Crystal record: ScNi2InN (P4/mmm)

This crystal was modelled from Sc3InN (Pm-3m) by replacing 66.7% of the Sc by Y in an ordered pattern, then replacing Y by Ni.

Method
Structure relaxed by r2SCAN in the program VASP. Also run on that structure: RPA@r2SCAN (VASP). Relaxed separately: PBEsol (VASP).

Computing times, on virtual CPUs of a shared Intel Xeon server
Method | k-points | One run
r2SCAN (VASP) | 7×7×8 | not given
PBEsol (VASP) | 7×7×8 | not given
RPA@r2SCAN (VASP) | n/a | not given
PBEsol+DMFT (w2dynamics) | 14×14×12 | 5.8 min on 8 CPUs
One run is the wall time to compute the 5-atom cell from scratch, at fixed geometry with those k-points, plus any analysis of its bands, orbitals and charges, which differs between methods. The RPA's time for a cell covers about twenty starts of its program, on the primitive cell and several k-meshes, which count as one run. DMFT's k-points and times are for primitive cells, which can have fewer atoms, and one run covers its bands and all the iterations of its loop.

The properties listed below are for a state with no moment on Ni. The RPA's numerical error is about 5 meV per atom in a crystal with a clear gap and 15 in one without, or at times three times that, so it doesn't resolve smaller differences. Its formation energies count from magnetic elements whose own energies can be 0.1 to 0.2 eV per atom off. The density of states is a broadened average over interpolated bands, and can be 20% or more from the value at the Fermi level itself.

Structure
data_ScNi2InN
_symmetry_space_group_name_H-M 'P4/mmm'
_symmetry_Int_Tables_number 123
_cell_length_a 4.036
_cell_length_b 4.036
_cell_length_c 4.173
_cell_angle_alpha 90
_cell_angle_beta 90
_cell_angle_gamma 90
loop_
_atom_site_label
_atom_site_fract_x
_atom_site_fract_y
_atom_site_fract_z
N1 0.5 0.5 0.5
Ni1 0 0.5 0.5
Sc1 0.5 0.5 0
In1 0 0 0

Properties
Property | r2SCAN | PBEsol | RPA@r2SCAN
Formation energy (eV/atom) | −0.432 | −0.447 | −0.383
Volume per atom (Å³) | 13.59 | 13.25 | n/a
Bulk modulus (GPa) | 146 | 152 | n/a
Density of states at E_F (states/eV per atom) | 0.61 | 0.73 | n/a
Shear modulus (GPa) | 56 | 57 | n/a
Debye temperature from elasticity (K) | 393 | 395 | n/a

It has no band gap in r2SCAN, and the states at the Fermi level are mainly Ni d. Dynamical mean-field theory (PBEsol+DMFT in w2dynamics; U = 8.9 eV and J = 0.93 eV on Ni d; a static U of 6 eV on N p) describes the paramagnet at 600 K. Such results depend on U and J, and some true Mott insulators stay metals. The paramagnet is a Fermi liquid. It has a mass enhancement of 1.4 and no large unscreened d moment.

Stability
At 0 K, PBEsol finds it unstable, with imaginary vibration at the zone centre (down to 79i cm⁻¹).